Relaxed structures: RhSn4

Films of RhSn4 were cut with (100) or (101) faces. Each has the bulk's composition, and bare surfaces. The in-plane lattice was held at the bulk's, and all atoms relaxed.

RhSn4 (P4/nbm), relaxed in PBEsol:
{"group": "P4/nbm", "origin": 2, "cell": {"a": 6.304, "c": 5.716}, "sites": [["Rh", "2a", 0.25, 0.25, 0], ["Sn", "8m", 0.07, 0.57, 0.7428]]}

The (100) surface of RhSn4 (P4/nbm), 12.6 Å film, relaxed in r2SCAN:
20
Lattice="6.3239 0 0 0 5.8218 0 0 0 24.7078" pbc="T T F"
Sn 5.105 0.846 6.409
Sn 1.215 4.98 6.408
Rh 3.161 0 7.874
Sn 1.064 1.474 8.644
Sn 5.257 4.348 8.643
Sn 4.398 1.572 9.599
Sn 1.924 4.25 9.598
Rh 0 0 10.801
Sn 1.961 1.512 11.962
Sn 4.363 4.31 11.962
Sn 5.123 1.512 12.746
Sn 1.201 4.31 12.745
Rh 3.162 0 13.907
Sn 1.238 1.572 15.109
Sn 5.088 4.25 15.108
Sn 4.229 1.474 16.064
Sn 2.098 4.347 16.064
Rh 0.001 0 16.834
Sn 1.947 0.841 18.3
Sn 4.381 4.975 18.299

The (100) surface of RhSn4 (P4/nbm), 12.6 Å film, relaxed in PBEsol:
20
Lattice="6.3042 0 0 0 5.7162 0 0 0 24.7078" pbc="T T F"
Sn 5.112 0.903 6.456
Sn 1.191 4.822 6.454
Rh 3.152 0.001 7.859
Sn 1.047 1.461 8.64
Sn 5.257 4.257 8.638
Sn 4.337 1.524 9.66
Sn 1.967 4.194 9.659
Rh 0 0 10.794
Sn 2.027 1.47 11.898
Sn 4.277 4.247 11.897
Sn 5.179 1.47 12.811
Sn 1.125 4.247 12.81
Rh 3.152 0 13.914
Sn 1.185 1.522 15.048
Sn 5.12 4.193 15.047
Sn 4.199 1.459 16.069
Sn 2.106 4.255 16.067
Rh 0 5.715 16.848
Sn 1.961 0.894 18.254
Sn 4.345 4.814 18.252

The (101) surface of RhSn4 (P4/nbm), 8.5 Å film, relaxed in r2SCAN:
20
Lattice="6.3239 0 0 0 8.5954 0 0 0 20.0111" pbc="T T F"
Sn 4.646 0.319 6.455
Sn 1.284 4.293 6.62
Sn 4.595 4.559 6.759
Rh 3.053 2.359 7.118
Sn 1.104 0.594 7.197
Sn 1.736 6.623 8.525
Sn 4.74 6.893 8.627
Sn 5.097 2.31 8.798
Rh 6.257 4.71 9.174
Sn 1.866 2.878 9.371
Sn 1.296 0.32 10.64
Rh 3.229 7.083 10.837
Sn 4.389 0.887 11.213
Sn 4.746 4.9 11.384
Sn 1.426 5.17 11.486
Sn 2.058 2.604 12.814
Rh 0.109 0.839 12.893
Sn 4.89 7.234 13.253
Sn 1.878 7.501 13.391
Sn 4.84 2.879 13.556

The (101) surface of RhSn4 (P4/nbm), 8.5 Å film, relaxed in PBEsol:
20
Lattice="6.3042 -0.0001 0 -0.0001 8.5099 0 0 0 20.0111" pbc="T T F"
Sn 4.664 0.273 6.511
Sn 1.138 4.046 6.653
Sn 4.444 4.713 6.966
Rh 3.114 2.343 7.16
Sn 1.229 0.539 7.287
Sn 2.026 6.401 8.45
Sn 5.197 2.274 8.782
Sn 5.057 7.056 8.951
Rh 0.013 4.674 9.152
Sn 2.046 2.936 9.492
Sn 1.106 0.23 10.519
Rh 3.139 7.002 10.859
Sn 4.4 4.62 11.06
Sn 4.259 0.892 11.229
Sn 1.126 5.275 11.561
Sn 1.923 2.627 12.724
Rh 0.038 0.823 12.852
Sn 5.012 6.963 13.045
Sn 2.014 7.63 13.358
Sn 4.792 2.893 13.5
